Computed properties of Ir4Pt2Al3Co3 (I4/mmm)

Ir4Pt2Al3Co3 was derived from Ir2CuAl3 (P4/mmm) by replacing Cu by Pt, then replacing 50% of the Al by Co in an ordered pattern.

How was it computed?
The geometry is from PBEsol (our DFT code, 420 eV cutoff) under symmetry constraints. Values from the machine-learned potential PET-OMat-S follow a separate relaxation.

Computing times, on virtual CPUs of a shared AMD EPYC server
Method | k-points | One run
PBEsol (our DFT code) | 8×8×8 | 2.2 min on 1 CPU
r2SCAN-L (VASP) | 8×8×8 | not given
r2SCAN (our DFT code) | 8×8×8 | 83 s on 2 CPUs
PET-OMat-S | n/a | under 1 s on 1 CPU
PBEsol+DMFT (w2dynamics) | 10×10×10 | not given
One run is the wall time to compute the 12-atom cell from scratch, at fixed geometry with those k-points, plus any analysis of its bands, orbitals and charges, which differs between methods. DMFT's k-points and times are for primitive cells, which can have fewer atoms, and one run covers its bands and all the iterations of its loop.

Bulk Ir4Pt2Al3Co3 was computed with parallel spins. At its relaxed geometry under PBEsol, the lower of two antiparallel starts ends about 40 meV per magnetic atom higher, and no other order was tried.

Where are the atoms?
{"space_group": "I4/mmm (No. 139)", "abc_angstrom": [3.854, 3.854, 21.245], "angles": [90, 90, 90], "sites": [["Co", "2b", 0, 0, 0.5], ["Al", "2a", 0, 0, 0], ["Al", "4e", 0, 0, 0.3344], ["Co", "4e", 0, 0, 0.163], ["Pt", "4d", 0, 0.5, 0.25], ["Ir", "8g", 0, 0.5, 0.0813]]}

What does the calculation predict?
Formation energy (eV/atom): PBEsol gives −0.407, PET-OMat-S gives −0.425
Spin moment per atom (μB): PBEsol gives 0.38
Volume per atom (Å³): PBEsol gives 13.15, PET-OMat-S gives 13.53
Bulk modulus (GPa): PBEsol gives 253, PET-OMat-S gives 213

It has no band gap in PBEsol, and the states at the Fermi level are mainly Co d and Ir d. r2SCAN in our DFT code disagrees on the spin moment per atom, giving 0.64 μB. Local-orbital PBEsol in the program CP2K has no result, as it didn't converge within the allowed steps. The hybrid HSE06 in our DFT code has no result, as it relaxes the crystal to another structure. Dynamical mean-field theory (PBEsol+DMFT in w2dynamics; U = 7.3 eV and J = 0.88 eV on Co d) describes the paramagnet at 600 K. Such results depend on U and J. The paramagnet is a metal whose quasiparticles are damped, so its mass enhancement is rough. It has a mass enhancement of 1.9 and unscreened d moments of up to 1.1 μB.

What is known of its stability?
At 0 K, PBEsol finds no imaginary vibration at the zone centre. Its PBEsol energy of mixing from Ir2PtAl3 and Ir2PtCo3 in the P4/mmm structure is +55 meV/atom.